Relaxed structures: AgAlSe2

One point defect at a time was put into AgAlSe2: Se-on-Al antisite; Se vacancy. The perfect cell has 28 atoms. Its lattice was held, and the atoms relaxed.

AgAlSe2 (R-3m), relaxed in AM05 (SIESTA):
{"group": "R-3m", "cell": {"a": 3.748, "c": 23.119}, "sites": [["Ag", "3a", 0, 0, 0], ["Al", "3b", 0, 0, 0.5], ["Se", "6c", 0, 0, 0.1077]]}

A neutral Se-on-Al antisite in AgAlSe2 (R-3m), 28-atom cell, relaxed in r2SCAN (VASP):
{"group": "R-3", "cell": {"a": 9.88, "c": 22.977}, "sites": [["Ag", "3b", 0, 0, 0.5], ["Ag", "18f", 0.0263, 0.1857, 0.1671], ["Al", "18f", 0.0461, 0.2338, 0.6662], ["Se", "3a", 0, 0, 0], ["Se", "6c", 0, 0, 0.3939], ["Se", "18f", 0.0463, 0.2373, 0.2744], ["Se", "18f", 0.0479, 0.2483, 0.0611]]}

A neutral Se-on-Al antisite in AgAlSe2 (R-3m), 28-atom cell, relaxed in PBEsol (VASP):
{"group": "R-3", "cell": {"a": 9.84, "c": 22.824}, "sites": [["Ag", "3b", 0, 0, 0.5], ["Ag", "18f", 0.0183, 0.1799, 0.1672], ["Al", "18f", 0.0471, 0.2343, 0.6662], ["Se", "3a", 0, 0, 0], ["Se", "6c", 0, 0, 0.3944], ["Se", "18f", 0.0465, 0.2466, 0.0616], ["Se", "18f", 0.0469, 0.2377, 0.2738]]}

A neutral Se-on-Al antisite in AgAlSe2 (R-3m), 28-atom cell, relaxed in AM05 (SIESTA):
{"group": "R-3", "cell": {"a": 9.916, "c": 23.119}, "sites": [["Ag", "3a", 0, 0, 0], ["Ag", "18f", 0.0229, 0.842, 0.667], ["Al", "18f", 0.0458, 0.8125, 0.1663], ["Se", "3b", 0, 0, 0.5], ["Se", "6c", 0, 0, 0.1062], ["Se", "18f", 0.0461, 0.8089, 0.7743], ["Se", "18f", 0.0481, 0.7978, 0.561]]}

A neutral Se vacancy in AgAlSe2 (R-3m), 28-atom cell, relaxed in r2SCAN (VASP):
{"group": "R3", "cell": {"a": 9.88, "c": 22.977}, "sites": [["Ag", "3a", 0, 0, 0.1784], ["Ag", "9b", 0.0671, 0.8772, 0.2764], ["Ag", "9b", 0.0747, 0.2504, 0.9597], ["Al", "3a", 0, 0, 0.7835], ["Al", "9b", 0.0451, 0.234, 0.4627], ["Al", "9b", 0.1024, 0.7099, 0.7844], ["Se", "3a", 0, 0, 0.4035], ["Se", "9b", 0.0456, 0.2324, 0.0694], ["Se", "9b", 0.0545, 0.2385, 0.8501], ["Se", "9b", 0.1403, 0.7205, 0.1916], ["Se", "9b", 0.1565, 0.7372, 0.3911]]}

A neutral Se vacancy in AgAlSe2 (R-3m), 28-atom cell, relaxed in PBEsol (VASP) (doubtful: a reported test of magnetic order or of stability may not show what is said of it):
{"group": "R3", "cell": {"a": 9.84, "c": 22.824}, "sites": [["Ag", "3a", 0, 0, 0.1679], ["Ag", "9b", 0.0638, 0.4851, 0.628], ["Ag", "9b", 0.0686, 0.8825, 0.2679], ["Al", "3a", 0, 0, 0.7859], ["Al", "9b", 0.0436, 0.2336, 0.4632], ["Al", "9b", 0.0984, 0.7086, 0.7867], ["Se", "3a", 0, 0, 0.4029], ["Se", "9b", 0.0471, 0.2342, 0.0699], ["Se", "9b", 0.0561, 0.2407, 0.8527], ["Se", "9b", 0.1432, 0.7195, 0.1942], ["Se", "9b", 0.1601, 0.7398, 0.3924]]}

A neutral Se vacancy in AgAlSe2 (R-3m), 28-atom cell, relaxed in AM05 (SIESTA):
{"group": "R3", "cell": {"a": 9.916, "c": 23.119}, "sites": [["Ag", "3a", 0, 0, 0.8341], ["Ag", "9b", 0.1535, 0.3975, 0.7046], ["Ag", "9b", 0.1859, 0.1169, 0.7349], ["Al", "3a", 0, 0, 0.2128], ["Al", "9b", 0.0414, 0.7636, 0.8789], ["Al", "9b", 0.1434, 0.4335, 0.2041], ["Se", "3a", 0, 0, 0.5978], ["Se", "9b", 0.0507, 0.8115, 0.4733], ["Se", "9b", 0.0722, 0.8276, 0.273], ["Se", "9b", 0.147, 0.4335, 0.5956], ["Se", "9b", 0.1477, 0.4248, 0.8137]]}
